Relaxed structures: Sr3MnN3

In Sr3MnN3, the spins of the Mn atoms were started parallel, alternating in sign from one plane of Mn to the next, or absent. The atoms, the lattice and the sizes of the moments relaxed in each state.

Sr3MnN3 (P63/m), spins ferromagnetic, relaxed in r2SCAN (VASP):
{"group": "P6_3/m", "cell": {"a": 7.677, "c": 5.254}, "sites": [["Mn", "2c", "1/3", "2/3", 0.25], ["N", "6h", 0.1201, 0.6908, 0.25], ["Sr", "6h", 0.0868, 0.7246, 0.75]]}

Sr3MnN3 (P63/m), spins ferromagnetic, relaxed in PBEsol (VASP):
{"group": "P6_3/m", "cell": {"a": 7.604, "c": 5.194}, "sites": [["Mn", "2c", "1/3", "2/3", 0.25], ["N", "6h", 0.1187, 0.6874, 0.25], ["Sr", "6h", 0.0872, 0.7265, 0.75]]}

Sr3MnN3 (P63/m), spins alternating (0001) planes, relaxed in r2SCAN (VASP):
{"group": "P6_3/m", "cell": {"a": 7.682, "c": 5.247}, "sites": [["Mn", "2c", "1/3", "2/3", 0.25], ["N", "6h", 0.1201, 0.6906, 0.25], ["Sr", "6h", 0.0865, 0.7244, 0.75]]}

Sr3MnN3 (P63/m), spins alternating (0001) planes, relaxed in PBEsol (VASP):
{"group": "P6_3/m", "cell": {"a": 7.612, "c": 5.187}, "sites": [["Mn", "2c", "1/3", "2/3", 0.25], ["N", "6h", 0.119, 0.6872, 0.25], ["Sr", "6h", 0.0865, 0.7264, 0.75]]}

Sr3MnN3 (P63/m), no spin, relaxed in r2SCAN (VASP):
{"group": "P6_3/m", "cell": {"a": 7.698, "c": 5.227}, "sites": [["Mn", "2c", "1/3", "2/3", 0.25], ["N", "6h", 0.1215, 0.6858, 0.25], ["Sr", "6h", 0.0839, 0.7264, 0.75]]}

Sr3MnN3 (P63/m), no spin, relaxed in PBEsol (VASP):
{"group": "P6_3/m", "cell": {"a": 7.613, "c": 5.185}, "sites": [["Mn", "2c", "1/3", "2/3", 0.25], ["N", "6h", 0.1198, 0.6864, 0.25], ["Sr", "6h", 0.0854, 0.7267, 0.75]]}
